Relaxed structures: RbKNaSb

The crystal structure of RbKNaSb was changed from P-3m1 to P63mc or P-6m2. The composition was held, and the atoms and the lattice relaxed within each structure's symmetry.

RbKNaSb (P-3m1), relaxed in PBEsol (our DFT code):
{"group": "P-3m1", "cell": {"a": 5.625, "c": 11.222}, "sites": [["K", "2d", "1/3", "2/3", 0.417], ["Na", "2c", 0, 0, 0.2645], ["Rb", "2d", "1/3", "2/3", 0.0893], ["Sb", "2d", "1/3", "2/3", 0.7415]]}

RbKNaSb (P-3m1), relaxed in SCAN (VASP):
{"group": "P-3m1", "cell": {"a": 5.656, "c": 11.321}, "sites": [["K", "2d", "1/3", "2/3", 0.4165], ["Na", "2c", 0, 0, 0.2746], ["Rb", "2d", "1/3", "2/3", 0.09], ["Sb", "2d", "1/3", "2/3", 0.7385]]}

RbKNaSb (P-3m1), relaxed in LDA (CP2K):
{"group": "P-3m1", "cell": {"a": 5.536, "c": 10.951}, "sites": [["K", "2d", "1/3", "2/3", 0.4162], ["Na", "2c", 0, 0, 0.2589], ["Rb", "2d", "1/3", "2/3", 0.0866], ["Sb", "2d", "1/3", "2/3", 0.7423]]}

RbKNaSb (P-6m2), relaxed in PBEsol (our DFT code):
{"group": "P-6m2", "cell": {"a": 5.629, "c": 11.239}, "sites": [["K", "2h", "1/3", "2/3", 0.1618], ["Na", "1e", "2/3", "1/3", 0], ["Na", "1f", "2/3", "1/3", 0.5], ["Rb", "2g", 0, 0, 0.3347], ["Sb", "1a", 0, 0, 0], ["Sb", "1d", "1/3", "2/3", 0.5]]}

RbKNaSb (P-6m2), relaxed in SCAN (VASP):
{"group": "P-6m2", "cell": {"a": 5.66, "c": 11.333}, "sites": [["K", "2h", "1/3", "2/3", 0.1619], ["Na", "1e", "2/3", "1/3", 0], ["Na", "1f", "2/3", "1/3", 0.5], ["Rb", "2g", 0, 0, 0.3349], ["Sb", "1a", 0, 0, 0], ["Sb", "1d", "1/3", "2/3", 0.5]]}

RbKNaSb (P-6m2), relaxed in LDA (CP2K):
{"group": "P-6m2", "cell": {"a": 5.542, "c": 10.983}, "sites": [["K", "2h", "1/3", "2/3", 0.1628], ["Na", "1e", "2/3", "1/3", 0], ["Na", "1f", "2/3", "1/3", 0.5], ["Rb", "2g", 0, 0, 0.3342], ["Sb", "1a", 0, 0, 0], ["Sb", "1d", "1/3", "2/3", 0.5]]}
